Magnetic moments of Ni3SiO5 (P4/nmm)

The starting structure is that of Cd3SiO5 (P4/nmm), with Cd replaced by Ni.

Method
VASP relaxed the atoms and the lattice in PBE+U, with PBE PAW potentials (O, Si, Ni_pv), a 520 eV cutoff, Gaussian smearing of 0.05 eV, U = 6.2 eV on Ni d and 4×4×5 k-points along the computed cell's own vectors. r2SCAN was run once at that geometry, with no U, from the same starting spins. The spins are collinear and spin–orbit coupling is left out, so no moment has an orbital part. An atom's moment is the part within a sphere round it, so the atoms' moments needn't add up to the cell's. In a test, such moments on V to Ni lay typically 0.2 to 0.4 μB from measured ordered moments. In a test, a search of spin orders like the one below ended with antiparallel spins for three in four known antiferromagnets, and with parallel ones for seven in eight ferromagnets.

Computing times, on virtual CPUs of a shared Intel Xeon server
Method | k-points | Work | Runs | Total CPU time
PBE+U (VASP) | 4×4×5 | 1 cell of 18 atoms, relaxed | 6 | 78 min
r2SCAN (VASP) | 4×4×5 | 1 cell of 18 atoms, fixed geometry | 1 | 41 min
A total includes any relaxation, mostly from another method's geometry, and further runs for band edges, spin states, other properties or references, whose cells and meshes can differ.

A machine-learned potential finds that the relaxed structure, once disturbed, distorts and gains about 8 meV per atom or more. The PBE+U formation energy is against the pure elements, each relaxed by the same method but with no U on Ni. It includes the fitted corrections of Wang et al. (2021) that the Materials Project uses: −0.687 eV for each O and −2.541 eV for each Ni. In a test on known compounds, such values lay typically 0.05 eV per atom from measured enthalpies, and over 0.18 in one case of ten. It doesn't show whether the crystal is stable against other compounds.

Results
Property | Method and value
Net spin moment of the 18-atom cell | PBE+U gives 0.00 μB, r2SCAN gives 0.00 μB
Formation energy | PBE+U gives −1.866 eV/atom
Volume | PBE+U gives 10.52 Å³ per atom

In PBE+U the state given has antiparallel spins that cancel, and a gap at the computed k-points. Its spins started with sizes of 3 μB on Ni. The crystal was first relaxed from a start with parallel spins, and two other patterns of signs were then tried at that geometry. The lower lay 7 meV per atom of Ni below the first state, so it was relaxed in its turn and is the one given. The first had parallel spins, with a net moment of 12.00 μB for this cell. So small a difference leaves the true order open. The relaxation kept the symmetry of the atoms and their starting spins. Any distortions of under 0.02 Å were then averaged out.

Structure
The crystal is tetragonal (P4/nmm). Its 18-atom cell in extended XYZ format, in Å:
18
Lattice="6.4709 0 0 0 6.4709 0 0 0 4.5205" pbc="T T T"
O 0 3.235 1.574
O 3.235 0 2.947
O 1.95 3.235 3.514
O 4.521 3.235 3.514
O 0 1.285 3.514
O 0 5.185 3.514
O 3.235 1.95 1.006
O 1.285 0 1.006
O 3.235 4.521 1.006
O 5.185 0 1.006
Si 0 0 0
Si 3.235 3.235 0
Ni 0 3.235 4.086
Ni 3.235 0 0.434
Ni 1.618 1.618 2.26
Ni 1.618 4.853 2.26
Ni 4.853 1.618 2.26
Ni 4.853 4.853 2.26

Spin moments in μB, in the same order of atoms:
PBE+U: 0.05 −0.05 0.07 −0.01 0.03 0.03 −0.03 0.01 −0.03 −0.07 0.00 0.00 1.80 −1.80 1.78 1.78 −1.78 −1.78
r2SCAN: 0.10 −0.10 0.11 −0.02 0.04 0.04 −0.04 0.02 −0.04 −0.11 0.00 0.00 1.69 −1.69 1.65 1.65 −1.65 −1.65